CIP (Pmmn)

CIP was derived from CBrN (Pmmn) by replacing Br by I, then replacing N by P.

Method
VASP relaxed the cell in HSE06+D3, with PBE PAW potentials (C, P, I_GW), a 520 eV cutoff, Gaussian smearing of 0.02 eV, 25% exact exchange screened at 0.2 1/Å, and energies, forces and stresses corrected to twice the k-points along each axis by r2SCAN's change. A copy was also relaxed with r2SCAN+D3(BJ) (VASP) and the machine-learned potential PET-OMat-S+D3(BJ).

Computing times, on virtual CPUs of a shared AMD EPYC server
Method | k-points | One run
HSE06+D3 (VASP) | 4×3×3 | not given
r2SCAN+D3(BJ) (VASP) | 5×3×4 | not given
TASK (GPAW) | 5×3×4 | 3.4 min on 2 CPUs
TASK (GPAW, second run) | 5×3×4 | 3.6 min on 2 CPUs
DD-r2SCANH (VASP) | 3×2×2 | not given
HSE06+BSE (VASP) | 6×4×4 | not given
PET-OMat-S+D3(BJ) | n/a | under 1 s on 1 CPU
One run is the wall time to compute the 6-atom cell from scratch, at fixed geometry with those k-points, plus any analysis of its bands, orbitals and charges, which differs between methods. One run of DD-r2SCANH (VASP) leaves out the run for its permittivity. Semilocal runs correct the energies, forces and stresses of HSE06+D3 (VASP) for a coarse k-mesh, and a single run's time leaves them out. The time of a method with +BSE in its name includes its semilocal bands and screening, but not the run whose gap it borrows.

Spin-orbit coupling is left out of the properties listed below, though the crystal holds I. The formation energy's elemental references include diamond-cubic C, the I2 molecule and orthorhombic P. HSE06+D3 (VASP): In tests on layered crystals, this functional mostly had a layer's own lattice within 1%, but put the layers 2 to 3% too far apart. The HSE06+D3 k-mesh is coarse, which can put its gap about 0.05 eV off.

Properties
Property | HSE06+D3 | r2SCAN+D3(BJ) | PET-OMat-S+D3(BJ)
Band gap (eV) | 3.62 | 2.62 | n/a
Formation energy (eV/atom) | n/a | 0.868 | 0.875
Volume per atom (Å³) | 36.87 | 32.38 | 30.13
Bulk modulus (GPa) | n/a | n/a | 7

In HSE06+D3 the gap is indirect; the conduction edge is mainly C p and P p. The hybrid DD-r2SCANH in the program VASP disagrees on the band gap, giving 4.79 eV. Excitons were added by the Bethe-Salpeter equation (HSE06+BSE, in VASP), on r2SCAN bands moved rigidly to the gap of HSE06+D3. In tests, such excitons' binding energies lay 10 to 90% above those of published calculations. The ions are held still. In a polar crystal their screening weakens the real binding, at times severalfold if it is well under 1 eV. HSE06's gap is often 1 to 3 eV too narrow in a wide-gap crystal, and about 1 eV in a thin film, which puts the excitons too low by as much, and an index up to 15% too high. In HSE06+BSE, the lowest direct exciton's binding energy is 2.31 eV and the lowest bright exciton's energy is 3.19 eV. The binding energy counts from the smallest direct gap, and that exciton is dark or weak.

Stability
At 0 K, PET-OMat-S+D3(BJ) finds no imaginary vibration in a supercell of 24 atoms. In r2SCAN+D3(BJ) it is unstable against its elements.

Structure
The crystal is orthorhombic (Pmmn). Its primitive cell in extended XYZ format, in Å:
6
Lattice="4.5752 0 0 0 6.6613 0 0 0 7.2594" pbc="T T T"
C 2.288 3.331 0.379
C 0 0 6.88
P 2.288 3.331 6.101
P 0 0 1.158
I 2.288 3.331 2.353
I 0 0 4.906